Relaxed structures: RuNbN2

In RuNbN2 at 6 GPa, every N atom was replaced by C or P. Each began in the structure of RuNbN2, and the atoms and the lattice relaxed at 6 GPa within its symmetry.

RuNbC2 (P-6m2), at 6 GPa, relaxed in PBE (VASP):
{"group": "P-6m2", "cell": {"a": 3.585, "c": 4.331}, "sites": [["C", "1a", 0, 0, 0], ["C", "1d", "1/3", "2/3", 0.5], ["Nb", "1b", 0, 0, 0.5], ["Ru", "1c", "1/3", "2/3", 0]]}

RuNbP2 (P3m1), at 6 GPa, relaxed in PBE (VASP):
{"group": "P3m1", "cell": {"a": 3.977, "c": 4.991}, "sites": [["Nb", "1b", "1/3", "2/3", 0.009], ["P", "1b", "1/3", "2/3", 0.4943], ["P", "1c", "2/3", "1/3", 0.8846], ["Ru", "1c", "2/3", "1/3", 0.3821]]}
